Relaxed structures: HfZrCS

In HfZrCS, every S atom was replaced by Se or Te. Each began in the structure of HfZrCS, and the atoms and the lattice relaxed within its symmetry.

HfZrCS (P63mc), relaxed in OFR2 (VASP):
{"group": "P6_3mc", "cell": {"a": 3.382, "c": 12.064}, "sites": [["C", "2a", 0, 0, 0.4038], ["Hf", "2b", "1/3", "2/3", 0.0002], ["S", "2b", "1/3", "2/3", 0.6473], ["Zr", "2b", "1/3", "2/3", 0.2992]]}

HfZrCSe (P63mc), relaxed in PBEsol (our DFT code):
{"group": "P6_3mc", "cell": {"a": 3.417, "c": 12.434}, "sites": [["C", "2a", 0, 0, 0.4031], ["Hf", "2b", "1/3", "2/3", 0.9956], ["Se", "2b", "1/3", "2/3", 0.6481], ["Zr", "2b", "1/3", "2/3", 0.3038]]}

HfZrCSe (P63mc), relaxed in r2SCAN+SOC (our DFT code):
{"group": "P6_3mc", "cell": {"a": 3.455, "c": 12.501}, "sites": [["C", "2a", 0, 0, 0.4036], ["Hf", "2b", "1/3", "2/3", 0.9947], ["Se", "2b", "1/3", "2/3", 0.6476], ["Zr", "2b", "1/3", "2/3", 0.3045]]}

HfZrCSe (P63mc), relaxed in OFR2 (VASP):
{"group": "P6_3mc", "cell": {"a": 3.435, "c": 12.441}, "sites": [["C", "2a", 0, 0, 0.4036], ["Hf", "2b", "1/3", "2/3", 0.9953], ["Se", "2b", "1/3", "2/3", 0.6476], ["Zr", "2b", "1/3", "2/3", 0.304]]}

HfZrCTe (P63mc), relaxed in OFR2 (VASP):
{"group": "P6_3mc", "cell": {"a": 3.518, "c": 13.107}, "sites": [["C", "2a", 0, 0, 0.4035], ["Hf", "2b", "1/3", "2/3", 0.9881], ["Te", "2b", "1/3", "2/3", 0.648], ["Zr", "2b", "1/3", "2/3", 0.3109]]}

HfZrCSe (P63mc), held on the lattice of HfZrCS, relaxed in r2SCAN (our DFT code):
{"group": "P6_3mc", "cell": {"a": 3.402, "c": 12.119}, "sites": [["C", "2a", 0, 0, 0.4033], ["Hf", "2b", "1/3", "2/3", 0.9961], ["Se", "2b", "1/3", "2/3", 0.648], ["Zr", "2b", "1/3", "2/3", 0.3031]]}

HfZrCSe (P63mc), held on the lattice of HfZrCS, relaxed in PBEsol (our DFT code):
{"group": "P6_3mc", "cell": {"a": 3.365, "c": 12.038}, "sites": [["C", "2a", 0, 0, 0.4029], ["Hf", "2b", "1/3", "2/3", 0.9968], ["Se", "2b", "1/3", "2/3", 0.6483], ["Zr", "2b", "1/3", "2/3", 0.3025]]}

HfZrCSe (P63mc), held on the lattice of HfZrCS, relaxed in r2SCAN+SOC (our DFT code):
{"group": "P6_3mc", "cell": {"a": 3.401, "c": 12.116}, "sites": [["C", "2a", 0, 0, 0.4034], ["Hf", "2b", "1/3", "2/3", 0.9961], ["Se", "2b", "1/3", "2/3", 0.6479], ["Zr", "2b", "1/3", "2/3", 0.3031]]}

HfZrCSe (P63mc), held on the lattice of HfZrCS, relaxed in OFR2 (VASP):
{"group": "P6_3mc", "cell": {"a": 3.382, "c": 12.064}, "sites": [["C", "2a", 0, 0, 0.4034], ["Hf", "2b", "1/3", "2/3", 0.9966], ["Se", "2b", "1/3", "2/3", 0.6479], ["Zr", "2b", "1/3", "2/3", 0.3027]]}
